Relaxed structures: HfTeH2

In HfTeH2, one Te atom in 16 was replaced by As, Sb or I. All runs used one cell of 64 atoms, in which the atoms and the lattice relaxed.

HfTeH2 (R3m), relaxed in r2SCAN:
{"group": "R3m", "cell": {"a": 3.582, "c": 14.932}, "sites": [["H", "3a", 0, 0, 0.3802], ["H", "3a", 0, 0, 0.6823], ["Hf", "3a", 0, 0, 0], ["Te", "3a", 0, 0, 0.1998]]}

HfTeH2 (R3m), relaxed in PBEsol:
{"group": "R3m", "cell": {"a": 3.541, "c": 14.749}, "sites": [["H", "3a", 0, 0, 0.3168], ["H", "3a", 0, 0, 0.6189], ["Hf", "3a", 0, 0, 0.0004], ["Te", "3a", 0, 0, 0.8017]]}

HfTeH2 (R3m), relaxed in r2SCAN+rVV10:
{"group": "R3m", "cell": {"a": 3.568, "c": 14.857}, "sites": [["H", "3a", 0, 0, 0.3174], ["H", "3a", 0, 0, 0.6194], ["Hf", "3a", 0, 0, 0.0001], ["Te", "3a", 0, 0, 0.8008]]}

As substituting for Te in HfTeH2 (R3m), 1 in 16, relaxed in r2SCAN:
{"group": "R3m", "cell": {"a": 14.282, "c": 14.882}, "sites": [["As", "3a", 0, 0, 0.2964], ["H", "3a", 0, 0, 0.1189], ["H", "3a", 0, 0, 0.8161], ["H", "9b", 0.0027, 0.5013, 0.818], ["H", "9b", 0.083, 0.166, 0.7862], ["H", "9b", 0.0839, 0.1677, 0.4806], ["H", "9b", 0.1668, 0.0834, 0.1506], ["H", "9b", 0.1677, 0.3354, 0.4529], ["H", "9b", 0.1688, 0.0844, 0.4512], ["H", "18c", 0.0003, 0.2497, 0.8172], ["H", "18c", 0.0836, 0.4149, 0.7871], ["Hf", "3a", 0, 0, 0.4928], ["Hf", "9b", 0.0806, 0.1612, 0.1705], ["Hf", "9b", 0.1664, 0.0832, 0.8337], ["Hf", "9b", 0.1668, 0.3337, 0.8345], ["Hf", "18c", 0.0829, 0.4152, 0.1673], ["Te", "9b", 0.0003, 0.5002, 0.3007], ["Te", "9b", 0.0834, 0.1667, 0.9681], ["Te", "9b", 0.1654, 0.0827, 0.6324], ["Te", "18c", 0.0851, 0.4184, 0.9686]]}

As substituting for Te in HfTeH2 (R3m), 1 in 16, relaxed in PBEsol:
{"group": "R3m", "cell": {"a": 14.115, "c": 14.697}, "sites": [["As", "3a", 0, 0, 0.0484], ["H", "3a", 0, 0, 0.5647], ["H", "3a", 0, 0, 0.868], ["H", "9b", 0.0028, 0.5014, 0.5669], ["H", "9b", 0.0831, 0.1663, 0.5354], ["H", "9b", 0.084, 0.1679, 0.2296], ["H", "9b", 0.167, 0.0835, 0.8988], ["H", "9b", 0.1674, 0.3349, 0.2022], ["H", "9b", 0.1688, 0.0844, 0.2006], ["H", "18c", 0.0003, 0.2498, 0.5657], ["H", "18c", 0.0838, 0.4158, 0.5364], ["Hf", "3a", 0, 0, 0.2436], ["Hf", "9b", 0.0809, 0.1617, 0.9205], ["Hf", "9b", 0.1664, 0.0832, 0.5841], ["Hf", "9b", 0.1669, 0.3337, 0.5849], ["Hf", "18c", 0.0829, 0.4153, 0.9178], ["Te", "9b", 0.0002, 0.5001, 0.0524], ["Te", "9b", 0.0834, 0.1668, 0.7196], ["Te", "9b", 0.1653, 0.0826, 0.3843], ["Te", "18c", 0, 0.2481, 0.0535]]}

As substituting for Te in HfTeH2 (R3m), 1 in 16, relaxed in r2SCAN+rVV10:
{"group": "R3m", "cell": {"a": 14.225, "c": 14.804}, "sites": [["As", "3a", 0, 0, 0.2971], ["H", "3a", 0, 0, 0.1185], ["H", "3a", 0, 0, 0.8158], ["H", "9b", 0.0027, 0.5014, 0.8176], ["H", "9b", 0.083, 0.166, 0.7859], ["H", "9b", 0.0839, 0.1678, 0.4803], ["H", "9b", 0.1669, 0.0834, 0.15], ["H", "9b", 0.1676, 0.3353, 0.4526], ["H", "9b", 0.1688, 0.0844, 0.4509], ["H", "18c", 0.0003, 0.2497, 0.8168], ["H", "18c", 0.0837, 0.4152, 0.7869], ["Hf", "3a", 0, 0, 0.4928], ["Hf", "9b", 0.0807, 0.1613, 0.1704], ["Hf", "9b", 0.1664, 0.0832, 0.8337], ["Hf", "9b", 0.1668, 0.3337, 0.8345], ["Hf", "18c", 0.0829, 0.4152, 0.1674], ["Te", "9b", 0.0003, 0.5002, 0.3013], ["Te", "9b", 0.0834, 0.1668, 0.9687], ["Te", "9b", 0.1653, 0.0827, 0.6331], ["Te", "18c", 0.0852, 0.4185, 0.9692]]}

As substituting for Te in HfTeH2 (R3m), 1 in 16, relaxed in HSE06:
{"group": "R3m", "cell": {"a": 14.26, "c": 14.794}, "sites": [["As", "3a", 0, 0, 0.0467], ["H", "3a", 0, 0, 0.5662], ["H", "3a", 0, 0, 0.8684], ["H", "9b", 0.0024, 0.5012, 0.5683], ["H", "9b", 0.0832, 0.1664, 0.5359], ["H", "9b", 0.0839, 0.1678, 0.2308], ["H", "9b", 0.1672, 0.0836, 0.9002], ["H", "9b", 0.1676, 0.3351, 0.2024], ["H", "9b", 0.1689, 0.0844, 0.2006], ["H", "18c", 0.0002, 0.2496, 0.5674], ["H", "18c", 0.0837, 0.4154, 0.5368], ["Hf", "3a", 0, 0, 0.2423], ["Hf", "9b", 0.0807, 0.1614, 0.9206], ["Hf", "9b", 0.1664, 0.0832, 0.5837], ["Hf", "9b", 0.1667, 0.3334, 0.5845], ["Hf", "18c", 0.0829, 0.4153, 0.9172], ["Te", "9b", 0.0003, 0.5001, 0.0511], ["Te", "9b", 0.0832, 0.1664, 0.7186], ["Te", "9b", 0.1651, 0.0825, 0.3828], ["Te", "18c", 0.0848, 0.418, 0.7189]]}

Sb substituting for Te in HfTeH2 (R3m), 1 in 16, relaxed in r2SCAN:
{"group": "R3m", "cell": {"a": 14.298, "c": 14.968}, "sites": [["H", "3a", 0, 0, 0.5668], ["H", "3a", 0, 0, 0.8688], ["H", "9b", 0.0012, 0.5006, 0.5671], ["H", "9b", 0.0832, 0.1665, 0.536], ["H", "9b", 0.0837, 0.1674, 0.2334], ["H", "9b", 0.1666, 0.0833, 0.9], ["H", "9b", 0.1673, 0.3345, 0.2034], ["H", "9b", 0.1678, 0.0839, 0.2041], ["H", "18c", 0.0002, 0.25, 0.5677], ["H", "18c", 0.0828, 0.4152, 0.5363], ["Hf", "3a", 0, 0, 0.25], ["Hf", "9b", 0.0825, 0.1651, 0.9161], ["Hf", "9b", 0.1668, 0.3335, 0.5834], ["Hf", "9b", 0.1669, 0.0834, 0.5835], ["Hf", "18c", 0.0833, 0.4159, 0.9174], ["Sb", "3a", 0, 0, 0.0533], ["Te", "9b", 0.0001, 0.5, 0.0502], ["Te", "9b", 0.0835, 0.167, 0.7166], ["Te", "9b", 0.1673, 0.0836, 0.3839], ["Te", "18c", 0.0857, 0.4188, 0.7172]]}

Sb substituting for Te in HfTeH2 (R3m), 1 in 16, relaxed in PBEsol:
{"group": "R3m", "cell": {"a": 14.134, "c": 14.773}, "sites": [["H", "3a", 0, 0, 0.1181], ["H", "3a", 0, 0, 0.8151], ["H", "9b", 0.0009, 0.5004, 0.8156], ["H", "9b", 0.0832, 0.1664, 0.7851], ["H", "9b", 0.0837, 0.1673, 0.4819], ["H", "9b", 0.1669, 0.0834, 0.1484], ["H", "9b", 0.167, 0.3341, 0.4526], ["H", "9b", 0.1671, 0.0836, 0.4531], ["H", "18c", 0.0001, 0.2499, 0.8159], ["H", "18c", 0.0827, 0.4155, 0.7855], ["Hf", "3a", 0, 0, 0.5009], ["Hf", "9b", 0.0827, 0.1654, 0.1669], ["Hf", "9b", 0.1667, 0.0833, 0.834], ["Hf", "9b", 0.1668, 0.3336, 0.8341], ["Hf", "18c", 0.0832, 0.416, 0.168], ["Sb", "3a", 0, 0, 0.3047], ["Te", "9b", 0.0835, 0.1669, 0.9685], ["Te", "9b", 0.1667, 0.3335, 0.6354], ["Te", "9b", 0.1672, 0.0836, 0.6358], ["Te", "18c", 0.0854, 0.4185, 0.969]]}

Sb substituting for Te in HfTeH2 (R3m), 1 in 16, relaxed in r2SCAN+rVV10:
{"group": "R3m", "cell": {"a": 14.24, "c": 14.891}, "sites": [["H", "3a", 0, 0, 0.5665], ["H", "3a", 0, 0, 0.8683], ["H", "9b", 0.0012, 0.5006, 0.5668], ["H", "9b", 0.0832, 0.1665, 0.5356], ["H", "9b", 0.0837, 0.1674, 0.2332], ["H", "9b", 0.1666, 0.0833, 0.8996], ["H", "9b", 0.1672, 0.3345, 0.203], ["H", "9b", 0.1677, 0.0839, 0.2038], ["H", "18c", 0.0002, 0.25, 0.5674], ["H", "18c", 0.0828, 0.4152, 0.5359], ["Hf", "3a", 0, 0, 0.2502], ["Hf", "9b", 0.0826, 0.1651, 0.916], ["Hf", "9b", 0.1668, 0.3335, 0.5834], ["Hf", "9b", 0.1669, 0.0834, 0.5835], ["Hf", "18c", 0.0833, 0.4159, 0.9174], ["Sb", "3a", 0, 0, 0.0538], ["Te", "9b", 0, 0.5, 0.0508], ["Te", "9b", 0.0835, 0.1671, 0.7172], ["Te", "9b", 0.1673, 0.0836, 0.3846], ["Te", "18c", 0.0858, 0.4189, 0.7178]]}

Sb substituting for Te in HfTeH2 (R3m), 1 in 16, relaxed in HSE06:
{"group": "R3m", "cell": {"a": 14.276, "c": 14.877}, "sites": [["H", "3a", 0, 0, 0.5666], ["H", "3a", 0, 0, 0.8684], ["H", "9b", 0.0008, 0.5004, 0.5672], ["H", "9b", 0.0833, 0.1667, 0.5356], ["H", "9b", 0.0836, 0.1672, 0.2336], ["H", "9b", 0.167, 0.0835, 0.8997], ["H", "9b", 0.167, 0.3341, 0.2027], ["H", "9b", 0.1676, 0.0838, 0.2031], ["H", "18c", 0.0827, 0.4153, 0.5358], ["H", "18c", 0.0835, 0.4168, 0.2343], ["Hf", "3a", 0, 0, 0.2499], ["Hf", "9b", 0.0826, 0.1653, 0.9167], ["Hf", "9b", 0.1667, 0.3334, 0.5836], ["Hf", "9b", 0.1667, 0.0834, 0.5836], ["Hf", "18c", 0.0833, 0.416, 0.9174], ["Sb", "3a", 0, 0, 0.0532], ["Te", "9b", 0.0833, 0.1667, 0.7172], ["Te", "9b", 0.1667, 0.3334, 0.384], ["Te", "9b", 0.167, 0.0835, 0.3843], ["Te", "18c", 0.0851, 0.4181, 0.7176]]}

I substituting for Te in HfTeH2 (R3m), 1 in 16, relaxed in r2SCAN:
{"group": "R3m", "cell": {"a": 14.323, "c": 14.985}, "sites": [["H", "3a", 0, 0, 0.5691], ["H", "3a", 0, 0, 0.8711], ["H", "9b", 0.0019, 0.501, 0.8698], ["H", "9b", 0.0829, 0.1658, 0.2362], ["H", "9b", 0.0832, 0.1664, 0.5368], ["H", "9b", 0.1646, 0.0823, 0.2033], ["H", "9b", 0.1658, 0.0829, 0.9021], ["H", "9b", 0.1672, 0.3344, 0.8989], ["H", "18c", 0.0004, 0.2492, 0.8691], ["H", "18c", 0.083, 0.4162, 0.2339], ["Hf", "3a", 0, 0, 0.2546], ["Hf", "9b", 0.0848, 0.1695, 0.9147], ["Hf", "9b", 0.1666, 0.0833, 0.584], ["Hf", "9b", 0.1668, 0.3336, 0.5832], ["Hf", "18c", 0.0007, 0.2495, 0.25], ["I", "3a", 0, 0, 0.0515], ["Te", "9b", 0.0001, 0.5, 0.0503], ["Te", "9b", 0.0836, 0.1671, 0.7168], ["Te", "9b", 0.1674, 0.0837, 0.3844], ["Te", "18c", 0.0003, 0.2505, 0.0495]]}

I substituting for Te in HfTeH2 (R3m), 1 in 16, relaxed in PBEsol:
{"group": "R3m", "cell": {"a": 14.158, "c": 14.789}, "sites": [["H", "3a", 0, 0, 0.5683], ["H", "3a", 0, 0, 0.8697], ["H", "9b", 0.0018, 0.5009, 0.8689], ["H", "9b", 0.0829, 0.1657, 0.235], ["H", "9b", 0.0831, 0.1662, 0.5358], ["H", "9b", 0.165, 0.0825, 0.2022], ["H", "9b", 0.1659, 0.0829, 0.9015], ["H", "9b", 0.1671, 0.3342, 0.8975], ["H", "18c", 0.0832, 0.4164, 0.2329], ["H", "18c", 0.0841, 0.4172, 0.5351], ["Hf", "3a", 0, 0, 0.2544], ["Hf", "9b", 0.0844, 0.1688, 0.9157], ["Hf", "9b", 0.1666, 0.0833, 0.5844], ["Hf", "9b", 0.1667, 0.3334, 0.5837], ["Hf", "18c", 0.0005, 0.2495, 0.2503], ["I", "3a", 0, 0, 0.0521], ["Te", "9b", 0.0002, 0.5001, 0.0518], ["Te", "9b", 0.0835, 0.167, 0.7184], ["Te", "9b", 0.1674, 0.0837, 0.3857], ["Te", "18c", 0.0002, 0.2506, 0.0512]]}

I substituting for Te in HfTeH2 (R3m), 1 in 16, relaxed in r2SCAN+rVV10:
{"group": "R3m", "cell": {"a": 14.266, "c": 14.902}, "sites": [["H", "3a", 0, 0, 0.1208], ["H", "3a", 0, 0, 0.8188], ["H", "9b", 0.0019, 0.501, 0.1195], ["H", "9b", 0.0829, 0.1658, 0.4857], ["H", "9b", 0.0831, 0.1662, 0.7864], ["H", "9b", 0.1647, 0.0824, 0.4529], ["H", "9b", 0.1658, 0.0829, 0.1519], ["H", "9b", 0.1671, 0.3343, 0.1485], ["H", "18c", 0.0002, 0.2492, 0.1189], ["H", "18c", 0.0831, 0.4163, 0.4835], ["Hf", "3a", 0, 0, 0.5046], ["Hf", "9b", 0.0846, 0.1692, 0.1649], ["Hf", "9b", 0.1665, 0.0833, 0.834], ["Hf", "9b", 0.1668, 0.3335, 0.8333], ["Hf", "18c", 0.0007, 0.2495, 0.5], ["I", "3a", 0, 0, 0.3021], ["Te", "9b", 0.0001, 0.5, 0.3009], ["Te", "9b", 0.0835, 0.1671, 0.9674], ["Te", "9b", 0.1675, 0.0837, 0.6349], ["Te", "18c", 0.0003, 0.2505, 0.3002]]}

I substituting for Te in HfTeH2 (R3m), 1 in 16, relaxed in HSE06:
{"group": "R3m", "cell": {"a": 14.31, "c": 14.898}, "sites": [["H", "3a", 0, 0, 0.5697], ["H", "3a", 0, 0, 0.8701], ["H", "9b", 0.0021, 0.501, 0.869], ["H", "9b", 0.0829, 0.1658, 0.2371], ["H", "9b", 0.0831, 0.1662, 0.5358], ["H", "9b", 0.1645, 0.0822, 0.2024], ["H", "9b", 0.1656, 0.0828, 0.9028], ["H", "9b", 0.1672, 0.3343, 0.8992], ["H", "18c", 0.0001, 0.2491, 0.8683], ["H", "18c", 0.0831, 0.4162, 0.2343], ["Hf", "3a", 0, 0, 0.255], ["Hf", "9b", 0.0846, 0.1692, 0.9149], ["Hf", "9b", 0.1665, 0.0833, 0.5841], ["Hf", "9b", 0.1668, 0.3336, 0.5833], ["Hf", "18c", 0.0007, 0.2496, 0.2502], ["I", "3a", 0, 0, 0.0514], ["Te", "9b", 0.0001, 0.5, 0.0505], ["Te", "9b", 0.0836, 0.1671, 0.7169], ["Te", "9b", 0.1675, 0.0838, 0.3846], ["Te", "18c", 0.0003, 0.2504, 0.0497]]}
